Monoclinic NaBi2S3F from first principles

This crystal was modelled from AgBi2S3F (P21/m) by replacing Ag by Na.

How was it computed?
PBEsol: plane-wave DFT (GPAW), gave the structure
HSE06: hybrid DFT (VASP), at the PBEsol geometry
PET-MAD-S 1.6: machine-learned potential, relaxed for itself

Computing times, on virtual CPUs of a shared Intel Xeon server
Method | k-points | One run
PBEsol (GPAW) | 4×7×3 | 3.2 min on 6 CPUs
r2SCAN (VASP) | 4×7×3 | not given
B3PW91 (VASP) | 2×4×2 | not given
HSE06 (VASP) | 2×4×2 | not given
PET-MAD-S 1.6 | n/a | under 1 s on 1 CPU
One run is the wall time to compute the 14-atom cell from scratch, at fixed geometry with those k-points, plus any analysis of its bands, orbitals and charges, which differs between methods.

Spin-orbit coupling is left out of the properties listed below, though the crystal holds Bi. The formation energy's elemental references include the S8 molecule. Optical values are for the mean permittivity over polarisations, from direct transitions, broadened by 0.1 eV or more, and lack excitons, local fields and phonons. They have a k-mesh of their own (6×10×4), which can leave them a few per cent off. For HSE06 they come from the transitions of PBEsol, all moved by the difference between the direct gaps, which can jump by a few tenths of an eV where that gap changes its k-point or its bands. The onset of absorption is not the band gap. In tests on known crystals, it was typically 23% too low in PBEsol and 8% too low in r2SCAN, but 9% too high with the hybrid HSE06. In tests on transparent crystals, the index at 589 nm was typically 11% too high in PBEsol and 6% too high in r2SCAN, and 3 or 4% off with the hybrid HSE06.

Where are the atoms?
data_NaBi2S3F
_symmetry_space_group_name_H-M 'P21/m'
_symmetry_Int_Tables_number 11
_cell_length_a 6.935
_cell_length_b 4.014
_cell_length_c 11.626
_cell_angle_alpha 90
_cell_angle_beta 104.34
_cell_angle_gamma 90
loop_
_atom_site_label
_atom_site_fract_x
_atom_site_fract_y
_atom_site_fract_z
F1 0.3854 0.25 0.0131
S1 0.0626 0.75 0.1469
S2 0.696 0.25 0.2824
S3 0.2729 0.25 0.4498
Na1 0.0236 0.25 0.6264
Bi1 0.7829 0.25 0.0613
Bi2 0.5396 0.25 0.6593

What does the calculation predict?
Band gap (eV): PBEsol gives 1.66, HSE06 gives 2.46
Formation energy (eV/atom): PBEsol gives −0.952, PET-MAD-S 1.6 gives −1.086
Volume per atom (Å³): PBEsol gives 22.40, PET-MAD-S 1.6 gives 23.17
Onset of strong absorption (10 per μm), in eV: PBEsol gives 2.20, HSE06 gives 2.90
Reflectance at 589 nm (%): PBEsol gives 37.7, HSE06 gives 28.7

In PBEsol the gap is nearly direct; the valence edge is mainly S p; the conduction edge is mainly Bi p and S s.

What is known of its stability?
At 0 K, PET-MAD-S 1.6 finds no imaginary vibration in a supercell of 28 atoms.